Relaxed structures: Rh2Zn4GeSi

One point defect at a time was put into Rh2Zn4GeSi: Rh vacancy (next to 3 Ge and 8 Zn); Ge interstitial. The perfect cell has 32 atoms. Its lattice was held, and the atoms relaxed.

A neutral Rh vacancy (next to 3 Ge and 8 Zn) in Rh2Zn4GeSi (P-6m2), 32-atom cell, relaxed in r2SCAN:
{"group": "P-6m2", "cell": {"a": 8.164, "c": 8.202}, "sites": [["Ge", "1e", "2/3", "1/3", 0], ["Ge", "3j", 0.1835, 0.367, 0], ["Rh", "1b", 0, 0, 0.5], ["Rh", "3j", 0.3276, 0.1638, 0], ["Rh", "3k", 0.0034, 0.5017, 0.5], ["Si", "1f", "2/3", "1/3", 0.5], ["Si", "3k", 0.1661, 0.3322, 0.5], ["Zn", "2g", 0, 0, 0.171], ["Zn", "2h", "1/3", "2/3", 0.318], ["Zn", "6n", 0.3304, 0.1652, 0.3263], ["Zn", "6n", 0.5018, 0.0035, 0.1794]]}

A neutral Rh vacancy (next to 3 Ge and 8 Zn) in Rh2Zn4GeSi (P-6m2), 32-atom cell, relaxed in PBEsol:
{"group": "P-6m2", "cell": {"a": 8.142, "c": 8.14}, "sites": [["Ge", "1a", 0, 0, 0], ["Ge", "3j", 0.5192, 0.0384, 0], ["Rh", "1d", "1/3", "2/3", 0.5], ["Rh", "3j", 0.1702, 0.3404, 0], ["Rh", "3k", 0.3372, 0.1686, 0.5], ["Si", "1b", 0, 0, 0.5], ["Si", "3k", 0.001, 0.5005, 0.5], ["Zn", "2h", "1/3", "2/3", 0.1713], ["Zn", "2i", "2/3", "1/3", 0.3145], ["Zn", "6n", 0.1685, 0.3369, 0.3259], ["Zn", "6n", 0.3267, 0.1633, 0.18]]}

A neutral Rh vacancy (next to 3 Ge and 8 Zn) in Rh2Zn4GeSi (P-6m2), 32-atom cell, relaxed in r2SCAN+SOC:
{"group": "P-6m2", "cell": {"a": 8.163, "c": 8.203}, "sites": [["Ge", "1e", "2/3", "1/3", 0], ["Ge", "3j", 0.1497, 0.2994, 0], ["Rh", "1d", "1/3", "2/3", 0.5], ["Rh", "3j", 0.0058, 0.5029, 0], ["Rh", "3k", 0.33, 0.165, 0.5], ["Si", "1f", "2/3", "1/3", 0.5], ["Si", "3k", 0.1672, 0.3344, 0.5], ["Zn", "2g", 0, 0, 0.3179], ["Zn", "2h", "1/3", "2/3", 0.1711], ["Zn", "6n", 0.0029, 0.5015, 0.3263], ["Zn", "6n", 0.3369, 0.1684, 0.1794]]}

A neutral Ge interstitial in Rh2Zn4GeSi (P-6m2), 32-atom cell, relaxed in r2SCAN:
{"group": "P3m1", "cell": {"a": 8.164, "c": 8.202}, "sites": [["Ge", "1a", 0, 0, 0.1572], ["Ge", "1a", 0, 0, 0.8368], ["Ge", "3d", 0.0088, 0.5044, 0.9927], ["Rh", "1b", "1/3", "2/3", 0.496], ["Rh", "1c", "2/3", "1/3", 0.9897], ["Rh", "3d", 0.1573, 0.3147, 0.9953], ["Rh", "3d", 0.338, 0.169, 0.4921], ["Si", "1a", 0, 0, 0.473], ["Si", "3d", 0.5006, 0.0012, 0.4939], ["Zn", "1b", "1/3", "2/3", 0.1702], ["Zn", "1b", "1/3", "2/3", 0.8158], ["Zn", "1c", "2/3", "1/3", 0.3271], ["Zn", "1c", "2/3", "1/3", 0.6575], ["Zn", "3d", 0.1667, 0.3333, 0.6607], ["Zn", "3d", 0.1711, 0.3422, 0.324], ["Zn", "3d", 0.3569, 0.1784, 0.8119], ["Zn", "3d", 0.3596, 0.1798, 0.1716]]}

A neutral Ge interstitial in Rh2Zn4GeSi (P-6m2), 32-atom cell, relaxed in r2SCAN+SOC:
{"group": "P3m1", "cell": {"a": 8.163, "c": 8.203}, "sites": [["Ge", "1c", "2/3", "1/3", 0.163], ["Ge", "1c", "2/3", "1/3", 0.8427], ["Ge", "3d", 0.171, 0.3421, 0.0073], ["Rh", "1a", 0, 0, 0.0103], ["Rh", "1b", "1/3", "2/3", 0.504], ["Rh", "3d", 0.3286, 0.1643, 0.5079], ["Rh", "3d", 0.5093, 0.0186, 0.0047], ["Si", "1c", "2/3", "1/3", 0.527], ["Si", "3d", 0.1661, 0.3321, 0.5061], ["Zn", "1a", 0, 0, 0.3426], ["Zn", "1a", 0, 0, 0.6729], ["Zn", "1b", "1/3", "2/3", 0.1843], ["Zn", "1b", "1/3", "2/3", 0.8297], ["Zn", "3d", 0.0088, 0.5044, 0.676], ["Zn", "3d", 0.3071, 0.1535, 0.8284], ["Zn", "3d", 0.3098, 0.1549, 0.1882], ["Zn", "3d", 0.5, 0.0001, 0.3393]]}
